Relaxed structures: WCo2Ni

In WCo2Ni, every W atom was replaced by Ti, Mn or Mo. Each began in the structure of WCo2Ni, and the atoms and the lattice relaxed within its symmetry.

WCo2Ni (I-4m2), spin-polarized, relaxed in PBEsol (VASP):
{"group": "I-4m2", "cell": {"a": 3.535, "c": 7.266}, "sites": [["Co", "2b", 0, 0, 0.5], ["Co", "2d", 0, 0.5, 0.75], ["Ni", "2c", 0, 0.5, 0.25], ["W", "2a", 0, 0, 0]]}

TiCo2Ni (I-4m2), spin-polarized, relaxed in PBEsol (VASP):
{"group": "I-4m2", "cell": {"a": 3.567, "c": 7.091}, "sites": [["Co", "2b", 0, 0, 0.5], ["Co", "2d", 0, 0.5, 0.75], ["Ni", "2c", 0, 0.5, 0.25], ["Ti", "2a", 0, 0, 0]]}

MnCo2Ni (I-4m2), held on the lattice of WCo2Ni, spin-polarized, relaxed in r2SCAN (VASP):
{"group": "I-4m2", "cell": {"a": 3.59, "c": 7.259}, "sites": [["Co", "2b", 0, 0, 0.5], ["Co", "2d", 0, 0.5, 0.75], ["Mn", "2a", 0, 0, 0], ["Ni", "2c", 0, 0.5, 0.25]]}

MnCo2Ni (I-4m2), held on the lattice of WCo2Ni, spin-polarized, relaxed in PBEsol (VASP):
{"group": "I-4m2", "cell": {"a": 3.535, "c": 7.266}, "sites": [["Co", "2b", 0, 0, 0.5], ["Co", "2d", 0, 0.5, 0.75], ["Mn", "2a", 0, 0, 0], ["Ni", "2c", 0, 0.5, 0.25]]}
